Relaxed structures: Zr5Au3

In Zr5Au3, every Zr atom was replaced by Sc, Cr, Hf or Ta. Each began in the structure of Zr5Au3, and the atoms and the lattice relaxed within its symmetry.

Zr5Au3 (P4/mmm), relaxed in PBEsol (our DFT code):
{"group": "P4/mmm", "cell": {"a": 3.279, "c": 15.002}, "sites": [["Au", "1b", 0, 0, 0.5], ["Au", "2h", 0.5, 0.5, 0.1259], ["Zr", "1a", 0, 0, 0], ["Zr", "2g", 0, 0, 0.2409], ["Zr", "2h", 0.5, 0.5, 0.3779]]}

Zr5Au3 (P4/mmm), relaxed in rev-vdW-DF2 (VASP):
{"group": "P4/mmm", "cell": {"a": 3.301, "c": 15.091}, "sites": [["Au", "1b", 0, 0, 0.5], ["Au", "2h", 0.5, 0.5, 0.1257], ["Zr", "1a", 0, 0, 0], ["Zr", "2g", 0, 0, 0.2413], ["Zr", "2h", 0.5, 0.5, 0.3777]]}

Zr5Au3 (P4/mmm), relaxed in r2SCAN (our DFT code):
{"group": "P4/mmm", "cell": {"a": 3.304, "c": 15.222}, "sites": [["Au", "1b", 0, 0, 0.5], ["Au", "2h", 0.5, 0.5, 0.126], ["Zr", "1a", 0, 0, 0], ["Zr", "2g", 0, 0, 0.2409], ["Zr", "2h", 0.5, 0.5, 0.3778]]}

Zr5Au3 (P4/mmm), relaxed in HSE06 (our DFT code):
{"group": "P4/mmm", "cell": {"a": 3.285, "c": 15.374}, "sites": [["Au", "1b", 0, 0, 0.5], ["Au", "2h", 0.5, 0.5, 0.1262], ["Zr", "1a", 0, 0, 0], ["Zr", "2g", 0, 0, 0.2417], ["Zr", "2h", 0.5, 0.5, 0.3771]]}

Zr5Au3 (P4/mmm), relaxed in LDA (SIESTA):
{"group": "P4/mmm", "cell": {"a": 3.26, "c": 14.804}, "sites": [["Au", "1b", 0, 0, 0.5], ["Au", "2h", 0.5, 0.5, 0.1252], ["Zr", "1a", 0, 0, 0], ["Zr", "2g", 0, 0, 0.2409], ["Zr", "2h", 0.5, 0.5, 0.3779]]}

Sc5Au3 (P4/mmm), relaxed in r2SCAN (our DFT code):
{"group": "P4/mmm", "cell": {"a": 3.344, "c": 15.062}, "sites": [["Au", "1b", 0, 0, 0.5], ["Au", "2h", 0.5, 0.5, 0.1132], ["Sc", "1a", 0, 0, 0], ["Sc", "2g", 0, 0, 0.2273], ["Sc", "2h", 0.5, 0.5, 0.3869]]}

Sc5Au3 (P4/mmm), relaxed in HSE06 (our DFT code):
{"group": "P4/mmm", "cell": {"a": 3.344, "c": 15.239}, "sites": [["Au", "1b", 0, 0, 0.5], ["Au", "2h", 0.5, 0.5, 0.1124], ["Sc", "1a", 0, 0, 0], ["Sc", "2g", 0, 0, 0.2263], ["Sc", "2h", 0.5, 0.5, 0.3877]]}

Cr5Au3 (P4/mmm), spin-polarized, relaxed in r2SCAN (our DFT code) (doubtful):
{"group": "P4/mmm", "cell": {"a": 3.256, "c": 11.991}, "sites": [["Au", "1b", 0, 0, 0.5], ["Au", "2h", 0.5, 0.5, 0.1302], ["Cr", "1a", 0, 0, 0], ["Cr", "2g", 0, 0, 0.2603], ["Cr", "2h", 0.5, 0.5, 0.3683]]}

Hf5Au3 (P4/mmm), relaxed in HSE06 (our DFT code):
{"group": "P4/mmm", "cell": {"a": 3.211, "c": 15.716}, "sites": [["Au", "1b", 0, 0, 0.5], ["Au", "2h", 0.5, 0.5, 0.1225], ["Hf", "1a", 0, 0, 0], ["Hf", "2g", 0, 0, 0.2451], ["Hf", "2h", 0.5, 0.5, 0.3772]]}

Ta5Au3 (P4/mmm), unstable to distortion according to a learned potential, relaxed in rev-vdW-DF2 (VASP):
{"group": "P4/mmm", "cell": {"a": 2.839, "c": 17.374}, "sites": [["Au", "1b", 0, 0, 0.5], ["Au", "2h", 0.5, 0.5, 0.1217], ["Ta", "1a", 0, 0, 0], ["Ta", "2g", 0, 0, 0.2465], ["Ta", "2h", 0.5, 0.5, 0.3751]]}

Ta5Au3 (P4/mmm), unstable to distortion according to a learned potential, relaxed in r2SCAN (our DFT code):
{"group": "P4/mmm", "cell": {"a": 2.835, "c": 17.417}, "sites": [["Au", "1b", 0, 0, 0.5], ["Au", "2h", 0.5, 0.5, 0.1214], ["Ta", "1a", 0, 0, 0], ["Ta", "2g", 0, 0, 0.2464], ["Ta", "2h", 0.5, 0.5, 0.375]]}

Ta5Au3 (P4/mmm), unstable to distortion according to a learned potential, relaxed in HSE06 (our DFT code):
{"group": "P4/mmm", "cell": {"a": 2.829, "c": 17.49}, "sites": [["Au", "1b", 0, 0, 0.5], ["Au", "2h", 0.5, 0.5, 0.1211], ["Ta", "1a", 0, 0, 0], ["Ta", "2g", 0, 0, 0.2461], ["Ta", "2h", 0.5, 0.5, 0.3744]]}

Ta5Au3 (P4/mmm), unstable to distortion according to a learned potential, relaxed in LDA (SIESTA):
{"group": "P4/mmm", "cell": {"a": 2.795, "c": 17.193}, "sites": [["Au", "1b", 0, 0, 0.5], ["Au", "2h", 0.5, 0.5, 0.1218], ["Ta", "1a", 0, 0, 0], ["Ta", "2g", 0, 0, 0.2466], ["Ta", "2h", 0.5, 0.5, 0.3753]]}

Ta5Au3 (P4/mmm), held on the lattice of Zr5Au3, relaxed in PBEsol (our DFT code):
{"group": "P4/mmm", "cell": {"a": 3.279, "c": 15.002}, "sites": [["Au", "1b", 0, 0, 0.5], ["Au", "2h", 0.5, 0.5, 0.1281], ["Ta", "1a", 0, 0, 0], ["Ta", "2g", 0, 0, 0.2568], ["Ta", "2h", 0.5, 0.5, 0.3734]]}

Ta5Au3 (P4/mmm), held on the lattice of Zr5Au3, relaxed in r2SCAN (our DFT code):
{"group": "P4/mmm", "cell": {"a": 3.304, "c": 15.224}, "sites": [["Au", "1b", 0, 0, 0.5], ["Au", "2h", 0.5, 0.5, 0.1294], ["Ta", "1a", 0, 0, 0], ["Ta", "2g", 0, 0, 0.2589], ["Ta", "2h", 0.5, 0.5, 0.3731]]}

Ta5Au3 (P4/mmm), held on the lattice of Zr5Au3, relaxed in HSE06 (our DFT code):
{"group": "P4/mmm", "cell": {"a": 3.286, "c": 15.37}, "sites": [["Au", "1b", 0, 0, 0.5], ["Au", "2h", 0.5, 0.5, 0.1283], ["Ta", "1a", 0, 0, 0], ["Ta", "2g", 0, 0, 0.2583], ["Ta", "2h", 0.5, 0.5, 0.3737]]}
